Relaxed structures: Pd5Au4

In Pd5Au4, every Au atom was replaced by Ag or Pt. Each began in the structure of Pd5Au4, and the atoms and the lattice relaxed within its symmetry.

Pd5Au4 (C2/m), relaxed in r2SCAN (VASP):
{"group": "C2/m", "cell": {"a": 8.974, "b": 4.015, "c": 8.481, "beta": 108.46}, "sites": [["Au", "4i", 0.0002, 0, 0.6671], ["Au", "4i", 0.1665, 0.5, 0.2196], ["Pd", "2a", 0, 0, 0], ["Pd", "4i", 0.1671, 0.5, 0.5561], ["Pd", "4i", 0.1675, 0.5, 0.8907]]}

Pd5Au4 (C2/m), relaxed in PBEsol (VASP):
{"group": "C2/m", "cell": {"a": 8.876, "b": 3.975, "c": 8.39, "beta": 108.54}, "sites": [["Au", "4i", 0.0003, 0, 0.6672], ["Au", "4i", 0.1664, 0.5, 0.2198], ["Pd", "2a", 0, 0, 0], ["Pd", "4i", 0.1671, 0.5, 0.556], ["Pd", "4i", 0.1678, 0.5, 0.8907]]}

Pd5Ag4 (C2/m), relaxed in PBEsol (VASP):
{"group": "C2/m", "cell": {"a": 8.785, "b": 3.962, "c": 8.366, "beta": 107.81}, "sites": [["Ag", "4i", 0.0007, 0, 0.6669], ["Ag", "4i", 0.1659, 0.5, 0.2216], ["Pd", "2a", 0, 0, 0], ["Pd", "4i", 0.1672, 0.5, 0.5566], ["Pd", "4i", 0.1688, 0.5, 0.8923]]}

Pd5Pt4 (C2/m), relaxed in PBEsol (VASP):
{"group": "C2/m", "cell": {"a": 8.661, "b": 3.893, "c": 8.257, "beta": 108.07}, "sites": [["Pd", "2a", 0, 0, 0], ["Pd", "4i", 0.1664, 0.5, 0.5564], ["Pd", "4i", 0.1671, 0.5, 0.8884], ["Pt", "4i", 0.0002, 0, 0.3324], ["Pt", "4i", 0.1663, 0.5, 0.2225]]}

Pd5Pt4 (C2/m), held on the lattice of Pd5Au4, relaxed in r2SCAN (VASP):
{"group": "C2/m", "cell": {"a": 8.974, "b": 4.016, "c": 8.48, "beta": 108.47}, "sites": [["Pd", "2a", 0, 0, 0], ["Pd", "4i", 0.1661, 0.5, 0.5568], ["Pd", "4i", 0.1669, 0.5, 0.8875], ["Pt", "4i", 0.0004, 0, 0.332], ["Pt", "4i", 0.1663, 0.5, 0.2236]]}

Pd5Pt4 (C2/m), held on the lattice of Pd5Au4, relaxed in PBEsol (VASP):
{"group": "C2/m", "cell": {"a": 8.876, "b": 3.975, "c": 8.39, "beta": 108.54}, "sites": [["Pd", "2a", 0, 0, 0], ["Pd", "4i", 0.1662, 0.5, 0.5565], ["Pd", "4i", 0.1667, 0.5, 0.8878], ["Pt", "4i", 0.0003, 0, 0.3322], ["Pt", "4i", 0.1664, 0.5, 0.2232]]}
